Relaxed structures: Sc2ZrGeO7

In Sc2ZrGeO7, every Ge atom was replaced by Si or Hf. Each began in the structure of Sc2ZrGeO7, and the atoms and the lattice relaxed within its symmetry.

Sc2ZrHfO7 (Cmc21), held on the lattice of Sc2ZrGeO7, relaxed in PBE (Quantum ESPRESSO):
{"group": "Cmc2_1", "cell": {"a": 3.521, "b": 28.948, "c": 5.262}, "sites": [["Hf", "4a", 0, 0.1637, 0.276], ["O", "4a", 0, 0.0275, 0.304], ["O", "4a", 0, 0.0971, 0.9812], ["O", "4a", 0, 0.1068, 0.4763], ["O", "4a", 0, 0.2077, 0.5714], ["O", "4a", 0, 0.2263, 0.0589], ["O", "4a", 0, 0.3408, 0.6066], ["O", "4a", 0, 0.4636, 0.3465], ["Sc", "4a", 0, 0.2746, 0.3418], ["Sc", "4a", 0, 0.4231, 0.6561], ["Zr", "4a", 0, 0.0451, 0.6856]]}
